Relaxed structures: TiNbRu2

The amount of Mo in TiNbRu2 was varied, by putting it in place of one Ti atom in cells of 32 and 16 atoms. In each cell the atoms and the lattice relaxed.

Mo substituting for Ti in TiNbRu2 (Fm-3m), 12.5% Mo, spin-polarized, relaxed in PBE (Quantum ESPRESSO):
{"group": "Fm-3m", "cell": {"a": 12.522}, "sites": [["Mo", "4a", 0, 0, 0], ["Nb", "8c", 0.25, 0.25, 0.25], ["Nb", "24e", 0, 0, 0.2416], ["Ru", "32f", 0.1238, 0.1238, 0.3762], ["Ru", "32f", 0.1297, 0.1297, 0.1297], ["Ti", "4b", 0, 0, 0.5], ["Ti", "24d", 0, 0.25, 0.25]]}

Mo substituting for Ti in TiNbRu2 (Fm-3m), 25% Mo, relaxed in PBE (Quantum ESPRESSO):
{"group": "Pm-3m", "cell": {"a": 6.26}, "sites": [["Mo", "1a", 0, 0, 0], ["Nb", "1b", 0.5, 0.5, 0.5], ["Nb", "3d", 0, 0, 0.5], ["Ru", "8g", 0.2547, 0.2547, 0.2547], ["Ti", "3c", 0, 0.5, 0.5]]}
